Relaxed structures: CaGeO3

In CaGeO3, one Ge atom in 8 was replaced by Zn or As. All runs used one cell of 40 atoms, in which the atoms and the lattice relaxed.

Zn substituting for Ge in CaGeO3 (Pnma), 1 in 8, spin-polarized, relaxed in r2SCAN:
{"group": "P-1", "cell": {"a": 7.504, "b": 7.506, "c": 9.165, "alpha": 114.14, "beta": 113.93, "gamma": 90.28}, "sites": [["Ca", "2i", 0.1001, 0.6435, 0.7525], ["Ca", "2i", 0.111, 0.1451, 0.7513], ["Ca", "2i", 0.3893, 0.3497, 0.2504], ["Ca", "2i", 0.3948, 0.8617, 0.2509], ["Ge", "1c", 0, 0.5, 0], ["Ge", "1d", 0.5, 0, 0], ["Ge", "1e", 0.5, 0.5, 0], ["Ge", "2i", 0.2504, 0.7499, 0.5009], ["Ge", "2i", 0.2534, 0.2531, 0.5044], ["O", "2i", 0.0202, 0.3049, 0.5395], ["O", "2i", 0.0593, 0.2829, 0.0396], ["O", "2i", 0.0877, 0.1024, 0.2633], ["O", "2i", 0.1519, 0.6688, 0.2525], ["O", "2i", 0.2351, 0.0176, 0.539], ["O", "2i", 0.236, 0.5213, 0.9652], ["O", "2i", 0.2693, 0.4848, 0.4659], ["O", "2i", 0.2809, 0.9802, 0.0385], ["O", "2i", 0.3426, 0.8339, 0.7475], ["O", "2i", 0.418, 0.4025, 0.7496], ["O", "2i", 0.4448, 0.2351, 0.9662], ["O", "2i", 0.4829, 0.1973, 0.4653], ["Zn", "1a", 0, 0, 0]]}

Zn substituting for Ge in CaGeO3 (Pnma), 1 in 8, spin-polarized, relaxed in PBEsol:
{"group": "P-1", "cell": {"a": 7.515, "b": 7.516, "c": 9.165, "alpha": 113.88, "beta": 114.0, "gamma": 90.55}, "sites": [["Ca", "2i", 0.14, 0.6022, 0.7502], ["Ca", "2i", 0.1477, 0.1087, 0.7517], ["Ca", "2i", 0.3453, 0.3897, 0.2497], ["Ca", "2i", 0.3546, 0.9037, 0.2476], ["Ge", "1c", 0, 0.5, 0], ["Ge", "1d", 0.5, 0, 0], ["Ge", "1e", 0.5, 0.5, 0], ["Ge", "2i", 0.2501, 0.7497, 0.4993], ["Ge", "2i", 0.253, 0.2534, 0.5045], ["O", "2i", 0.0192, 0.2339, 0.5427], ["O", "2i", 0.0201, 0.718, 0.96], ["O", "2i", 0.1022, 0.0852, 0.2636], ["O", "2i", 0.1708, 0.6586, 0.2528], ["O", "2i", 0.1925, 0.4812, 0.4623], ["O", "2i", 0.2339, 0.4408, 0.9632], ["O", "2i", 0.284, 0.0617, 0.0414], ["O", "2i", 0.3096, 0.0221, 0.5429], ["O", "2i", 0.3266, 0.8468, 0.7473], ["O", "2i", 0.404, 0.4234, 0.7496], ["O", "2i", 0.4777, 0.7653, 0.038], ["O", "2i", 0.4837, 0.2709, 0.463], ["Zn", "1a", 0, 0, 0]]}

Zn substituting for Ge in CaGeO3 (Pnma), 1 in 8, spin-polarized, relaxed in r2SCAN+D3(BJ)-ATM:
{"group": "P-1", "cell": {"a": 7.487, "b": 7.49, "c": 9.147, "alpha": 114.15, "beta": 113.93, "gamma": 90.27}, "sites": [["Ca", "2i", 0.0999, 0.6436, 0.7524], ["Ca", "2i", 0.1109, 0.1454, 0.7512], ["Ca", "2i", 0.3895, 0.3497, 0.2505], ["Ca", "2i", 0.3949, 0.8615, 0.251], ["Ge", "1c", 0, 0.5, 0], ["Ge", "1d", 0.5, 0, 0], ["Ge", "1e", 0.5, 0.5, 0], ["Ge", "2i", 0.2504, 0.7499, 0.5009], ["Ge", "2i", 0.2534, 0.2531, 0.5043], ["O", "2i", 0.0202, 0.3055, 0.5395], ["O", "2i", 0.0599, 0.2827, 0.0399], ["O", "2i", 0.0873, 0.1018, 0.2629], ["O", "2i", 0.152, 0.6687, 0.2523], ["O", "2i", 0.2346, 0.0177, 0.539], ["O", "2i", 0.2357, 0.5214, 0.9649], ["O", "2i", 0.2697, 0.4846, 0.4657], ["O", "2i", 0.2806, 0.9799, 0.0389], ["O", "2i", 0.3425, 0.8338, 0.7478], ["O", "2i", 0.4183, 0.4028, 0.7498], ["O", "2i", 0.4445, 0.2347, 0.9658], ["O", "2i", 0.4829, 0.1967, 0.4652], ["Zn", "1a", 0, 0, 0]]}

Zn substituting for Ge in CaGeO3 (Pnma), 1 in 8, spin-polarized, relaxed in HSE06:
{"group": "P-1", "cell": {"a": 7.494, "b": 7.499, "c": 9.156, "alpha": 113.89, "beta": 114.15, "gamma": 90.32}, "sites": [["Ca", "2i", 0.1394, 0.0991, 0.7481], ["Ca", "2i", 0.144, 0.6084, 0.7476], ["Ca", "2i", 0.3487, 0.8902, 0.2481], ["Ca", "2i", 0.3612, 0.3963, 0.2494], ["Ge", "1c", 0, 0.5, 0], ["Ge", "1d", 0.5, 0, 0], ["Ge", "1e", 0.5, 0.5, 0], ["Ge", "2i", 0.2508, 0.7507, 0.5012], ["Ge", "2i", 0.2512, 0.2514, 0.5045], ["O", "2i", 0.017, 0.7323, 0.5348], ["O", "2i", 0.0198, 0.2412, 0.9579], ["O", "2i", 0.1006, 0.5829, 0.2516], ["O", "2i", 0.1798, 0.1605, 0.263], ["O", "2i", 0.197, 0.9814, 0.4663], ["O", "2i", 0.2394, 0.9381, 0.9591], ["O", "2i", 0.2703, 0.556, 0.0346], ["O", "2i", 0.3033, 0.5213, 0.539], ["O", "2i", 0.3328, 0.3477, 0.7501], ["O", "2i", 0.4048, 0.915, 0.7487], ["O", "2i", 0.4787, 0.2679, 0.0341], ["O", "2i", 0.4812, 0.7656, 0.4614], ["Zn", "1a", 0, 0, 0]]}

As substituting for Ge in CaGeO3 (Pnma), 1 in 8, relaxed in r2SCAN:
{"group": "P-1", "cell": {"a": 7.495, "b": 7.496, "c": 9.161, "alpha": 114.0, "beta": 113.98, "gamma": 90.35}, "sites": [["As", "1a", 0, 0, 0], ["Ca", "2i", 0.1042, 0.6368, 0.7478], ["Ca", "2i", 0.1113, 0.1473, 0.7482], ["Ca", "2i", 0.3915, 0.3553, 0.2521], ["Ca", "2i", 0.3981, 0.8605, 0.2518], ["Ge", "1c", 0, 0.5, 0], ["Ge", "1d", 0.5, 0, 0], ["Ge", "1e", 0.5, 0.5, 0], ["Ge", "2i", 0.2502, 0.7503, 0.5], ["Ge", "2i", 0.2515, 0.2517, 0.5022], ["O", "2i", 0.0175, 0.3021, 0.5345], ["O", "2i", 0.0546, 0.2683, 0.0363], ["O", "2i", 0.0837, 0.0967, 0.2495], ["O", "2i", 0.1528, 0.6649, 0.2501], ["O", "2i", 0.2326, 0.0171, 0.5346], ["O", "2i", 0.233, 0.5183, 0.9646], ["O", "2i", 0.267, 0.4825, 0.4645], ["O", "2i", 0.2674, 0.9813, 0.0363], ["O", "2i", 0.3475, 0.835, 0.7499], ["O", "2i", 0.4145, 0.403, 0.7499], ["O", "2i", 0.4462, 0.2322, 0.9646], ["O", "2i", 0.4814, 0.1974, 0.4644]]}

As substituting for Ge in CaGeO3 (Pnma), 1 in 8, relaxed in PBEsol:
{"group": "P-1", "cell": {"a": 7.505, "b": 7.506, "c": 9.162, "alpha": 113.93, "beta": 113.91, "gamma": 90.57}, "sites": [["As", "1a", 0, 0, 0], ["Ca", "2i", 0.1005, 0.6386, 0.7477], ["Ca", "2i", 0.1092, 0.1509, 0.7482], ["Ca", "2i", 0.3934, 0.3517, 0.252], ["Ca", "2i", 0.4016, 0.8584, 0.2517], ["Ge", "1c", 0, 0.5, 0], ["Ge", "1d", 0.5, 0, 0], ["Ge", "1e", 0.5, 0.5, 0], ["Ge", "2i", 0.2503, 0.7503, 0.5], ["Ge", "2i", 0.2515, 0.2516, 0.502], ["O", "2i", 0.019, 0.3067, 0.5373], ["O", "2i", 0.0587, 0.2696, 0.0394], ["O", "2i", 0.0792, 0.0951, 0.2491], ["O", "2i", 0.1544, 0.6693, 0.2501], ["O", "2i", 0.2308, 0.0185, 0.5376], ["O", "2i", 0.2313, 0.5192, 0.9611], ["O", "2i", 0.2685, 0.9802, 0.0394], ["O", "2i", 0.2686, 0.481, 0.4613], ["O", "2i", 0.3462, 0.8305, 0.75], ["O", "2i", 0.4192, 0.4045, 0.7499], ["O", "2i", 0.4419, 0.2304, 0.9612], ["O", "2i", 0.4797, 0.1925, 0.4611]]}

As substituting for Ge in CaGeO3 (Pnma), 1 in 8, relaxed in r2SCAN+D3(BJ)-ATM:
{"group": "P-1", "cell": {"a": 7.48, "b": 7.481, "c": 9.143, "alpha": 114.0, "beta": 113.98, "gamma": 90.35}, "sites": [["As", "1a", 0, 0, 0], ["Ca", "2i", 0.1041, 0.6369, 0.7478], ["Ca", "2i", 0.1111, 0.1473, 0.7482], ["Ca", "2i", 0.3915, 0.3552, 0.2521], ["Ca", "2i", 0.3982, 0.8604, 0.2518], ["Ge", "1c", 0, 0.5, 0], ["Ge", "1d", 0.5, 0, 0], ["Ge", "1e", 0.5, 0.5, 0], ["Ge", "2i", 0.2502, 0.7503, 0.5], ["Ge", "2i", 0.2515, 0.2517, 0.5022], ["O", "2i", 0.0175, 0.3025, 0.5346], ["O", "2i", 0.055, 0.2683, 0.0364], ["O", "2i", 0.0837, 0.0964, 0.2495], ["O", "2i", 0.1531, 0.6651, 0.2502], ["O", "2i", 0.2323, 0.0172, 0.5348], ["O", "2i", 0.2329, 0.5187, 0.9644], ["O", "2i", 0.2673, 0.4824, 0.4643], ["O", "2i", 0.2675, 0.981, 0.0364], ["O", "2i", 0.3472, 0.8349, 0.7499], ["O", "2i", 0.4147, 0.4033, 0.7499], ["O", "2i", 0.4457, 0.2323, 0.9645], ["O", "2i", 0.4814, 0.1969, 0.4641]]}

As substituting for Ge in CaGeO3 (Pnma), 1 in 8, relaxed in HSE06:
{"group": "P-1", "cell": {"a": 7.486, "b": 7.49, "c": 9.152, "alpha": 113.97, "beta": 113.98, "gamma": 90.37}, "sites": [["As", "1a", 0, 0, 0], ["Ca", "2i", 0.1048, 0.6364, 0.7476], ["Ca", "2i", 0.1117, 0.1468, 0.7483], ["Ca", "2i", 0.3913, 0.3561, 0.2521], ["Ca", "2i", 0.3978, 0.8609, 0.2516], ["Ge", "1c", 0, 0.5, 0], ["Ge", "1d", 0.5, 0, 0], ["Ge", "1e", 0.5, 0.5, 0], ["Ge", "2i", 0.2502, 0.7502, 0.4998], ["Ge", "2i", 0.2514, 0.2514, 0.5019], ["O", "2i", 0.0174, 0.3015, 0.534], ["O", "2i", 0.0534, 0.2675, 0.0357], ["O", "2i", 0.0839, 0.097, 0.2493], ["O", "2i", 0.1525, 0.6654, 0.2505], ["O", "2i", 0.2329, 0.5179, 0.9652], ["O", "2i", 0.2329, 0.017, 0.5344], ["O", "2i", 0.2657, 0.9821, 0.0347], ["O", "2i", 0.2666, 0.4823, 0.4643], ["O", "2i", 0.3481, 0.8347, 0.749], ["O", "2i", 0.4141, 0.4022, 0.7494], ["O", "2i", 0.4477, 0.2331, 0.9651], ["O", "2i", 0.4814, 0.1979, 0.4645]]}
